Tetragonal Ti2WMoAl12 from first principles

The starting structure is that of TiMoAl6 (P4/mmm), with 1/2 of the Mo replaced by W in one ordered arrangement.

Method
We optimised the atoms and lattice with plane-wave PBEsol in VASP, keeping the symmetry. We then ran LAK (VASP) on the result. For comparison we relaxed it with the machine-learned potential PET-MAD-S 1.6.

Computing times, on virtual CPUs of a shared server
Method | k-points | One run
PBEsol (VASP) | 6×6×6 | 2.6 min on 2 CPUs
LAK (VASP) | 6×6×6 | 10 min on 2 CPUs
PET-MAD-S 1.6 | n/a | under 1 s on 1 CPU
One run is the wall time to compute the 16-atom cell from scratch, at fixed geometry with those k-points, plus any analysis of its bands, orbitals and charges, which differs between methods.

The density of states is a broadened average over interpolated bands, and can be 20% or more from the value at the Fermi level itself.

Structure
The crystal is tetragonal (I4/mmm). Its primitive cell in POSCAR format:
Ti2WMoAl12
1.0
0 -5.3599 0
-5.3599 0 0
2.6799 -2.6799 -8.4037
Al Ti Mo W
12 2 1 1
Direct
0.5 0 0
0.25 0.75 0.5
0.8756 0.1244 0.7488
0.1244 0.3755 0.2512
0.8756 0.6245 0.7488
0.1244 0.8756 0.2512
0 0.5 0
0.75 0.25 0.5
0.3755 0.6245 0.7488
0.6245 0.8756 0.2512
0.3755 0.1244 0.7488
0.6245 0.3755 0.2512
0.75 0.75 0.5
0.25 0.25 0.5
0 0 0
0.5 0.5 0

Properties
Formation energy (eV/atom): PBEsol gives −0.324, PET-MAD-S 1.6 gives −0.363
Volume per atom (Å³): PBEsol gives 15.09, PET-MAD-S 1.6 gives 15.10
Bulk modulus (GPa): PET-MAD-S 1.6 gives 116
Density of states within 0.4 eV of E_F (states/eV per atom): PBEsol gives 0.35, LAK gives 0.24

It has no band gap in PBEsol, and the states at the Fermi level are mainly Ti d and Mo d. The force field EAM disagrees on the bulk modulus, giving 65 GPa.

Stability
At 0 K, PET-MAD-S 1.6 finds no imaginary vibration in a supercell of 64 atoms.